Computed properties of Ta3Mo5 (Im-3m)

This crystal was built from Nb (Im-3m) by replacing Nb by Mo, then replacing 37.5% of the Mo by Ta in an ordered pattern.

LDA: plane-wave DFT (GPAW), gave the structure
MACE-MPA-0: machine-learned potential, relaxed for itself

Computing times, on virtual CPUs of a shared server
Method | k-points | One run
LDA (GPAW) | 8×8×8 | 2.2 min on 2 CPUs
r2SCAN+rVV10 (VASP) | 8×8×8 | not given
MACE-MPA-0 | n/a | under 1 s on 1 CPU
One run is the wall time to compute the 8-atom cell from scratch, at fixed geometry with those k-points, plus any analysis of its bands, orbitals and charges, which differs between methods.

The density of states is a broadened average over interpolated bands, and can be 20% or more from the value at the Fermi level itself. LDA: This metal's shear constants change too much with the k-mesh or smearing to give.

The crystal is cubic, Im-3m (No. 229), with a = 6.313 Å. Its sites are Mo 8c (1/4, 1/4, 1/4), 2a (0, 0, 0); Ta 6b (0, 0, 1/2).

Property | LDA | MACE-MPA-0
Formation energy (eV/atom) | −0.162 | −0.157
Volume per atom (Å³) | 15.72 | 16.58
Bulk modulus (GPa) | 265 | 285
Density of states within 0.4 eV of E_F (states/eV per atom) | 0.54 | n/a

It has no band gap in LDA, and the states at the Fermi level are mainly Mo d.

At 0 K, LDA finds no imaginary vibration at the zone centre. Its LDA energy of mixing from Mo and Ta in the Im-3m structure is −159 meV/atom.